Relaxed structures: Sc2InGaAl2N6

The Sc and In atoms of Sc2InGaAl2N6 were arranged in different patterns on the sites that they share. All patterns used one cell of 24 atoms with 6 of these sites, and the atoms and the lattice relaxed.

Sc2InGaAl2N6 (C2), C2 order with 71% unlike pairs, relaxed in PBEsol (VASP):
{"group": "C2", "cell": {"a": 5.346, "b": 9.169, "c": 5.343, "beta": 110.04}, "sites": [["Al", "2a", 0, 0.3361, 0], ["Al", "2b", 0, 0.8319, 0.5], ["Ga", "2a", 0, 0.6755, 0], ["In", "2b", 0, 0.1639, 0.5], ["N", "4c", 0.2389, 0.6793, 0.7606], ["N", "4c", 0.2419, 0.8327, 0.2458], ["N", "4c", 0.2446, 0.4837, 0.2463], ["Sc", "2a", 0, 0.0018, 0], ["Sc", "2b", 0, 0.4992, 0.5]]}

Sc2InGaAl2N6 (C2), C2 order with 57% unlike pairs, relaxed in PBEsol (VASP):
{"group": "C2", "cell": {"a": 5.337, "b": 9.278, "c": 5.29, "beta": 110.2}, "sites": [["Al", "2a", 0, 0.3349, 0], ["Al", "2b", 0, 0.8302, 0.5], ["Ga", "2a", 0, 0.6757, 0], ["In", "2a", 0, 0.002, 0], ["N", "4c", 0.2397, 0.6831, 0.7535], ["N", "4c", 0.2434, 0.4879, 0.2518], ["N", "4c", 0.2476, 0.3267, 0.748], ["Sc", "2b", 0, 0.1644, 0.5], ["Sc", "2b", 0, 0.4974, 0.5]]}

Sc2InGaAl2N6 (C2), C2 order with 43% unlike pairs, relaxed in PBEsol (VASP):
{"group": "C2", "cell": {"a": 10.168, "b": 9.222, "c": 5.326, "beta": 99.69}, "sites": [["Al", "2a", 0, 0.0851, 0], ["Al", "2b", 0, 0.5772, 0.5], ["Al", "4c", 0.2495, 0.0855, 0.7523], ["Ga", "4c", 0.246, 0.4245, 0.7454], ["In", "2a", 0, 0.7508, 0], ["In", "2b", 0, 0.9162, 0.5], ["N", "4c", 0.1264, 0.4264, 0.3788], ["N", "4c", 0.1264, 0.2387, 0.8735], ["N", "4c", 0.1267, 0.5767, 0.8665], ["N", "4c", 0.1282, 0.7339, 0.3746], ["N", "4c", 0.1291, 0.0825, 0.3722], ["N", "4c", 0.131, 0.9348, 0.8914], ["Sc", "2a", 0, 0.4165, 0], ["Sc", "2b", 0, 0.2471, 0.5], ["Sc", "4c", 0.2483, 0.7506, 0.7511]]}
